Trigonal TaNb2ZrN4 from first principles

TaNb2ZrN4 was modelled from TaNb2VN4 (R3m; itself made from NbN by substitution) by replacing V by Zr.

Method
Structure relaxed by PBE in the program VASP. Relaxed separately: the machine-learned potential PET-MAD-S 1.6.

Computing times, on virtual CPUs of a shared server
Method | k-points | One run
PBE (VASP) | 13×13×13 | 2.4 min on 6 CPUs
LAK (VASP) | 13×13×13 | 3.5 min on 8 CPUs
PET-MAD-S 1.6 | n/a | under 1 s on 1 CPU
One run is the wall time to compute the 8-atom cell from scratch, at fixed geometry with those k-points, plus any analysis of its bands, orbitals and charges, which differs between methods.

A machine-learned potential finds that this structure, once disturbed, distorts and gains at least 35 meV per atom. The density of states is a broadened average over interpolated bands, and can be 20% or more from the value at the Fermi level itself.

Structure
Trigonal, R3m (No. 160, hexagonal axes), with a = 3.154 Å, c = 30.902 Å
N 3a (0, 0, 0.0033), 3a (0, 0, 0.7499), 3a (0, 0, 0.4987), 3a (0, 0, 0.2477)
Zr 3a (0, 0, 0.6248)
Nb 3a (0, 0, 0.1251), 3a (0, 0, 0.8737)
Ta 3a (0, 0, 0.3768)

Properties
Formation energy (eV/atom): PBE gives −1.162, PET-MAD-S 1.6 gives −1.318
Volume per atom (Å³): PBE gives 11.09, PET-MAD-S 1.6 gives 11.16
Bulk modulus (GPa): PET-MAD-S 1.6 gives 238
Density of states at E_F (states/eV per atom): PBE gives 0.43

It has no band gap in PBE.

Stability
At 0 K, PET-MAD-S 1.6 finds it unstable, with imaginary vibration in a supercell of 32 atoms (down to 184i cm⁻¹).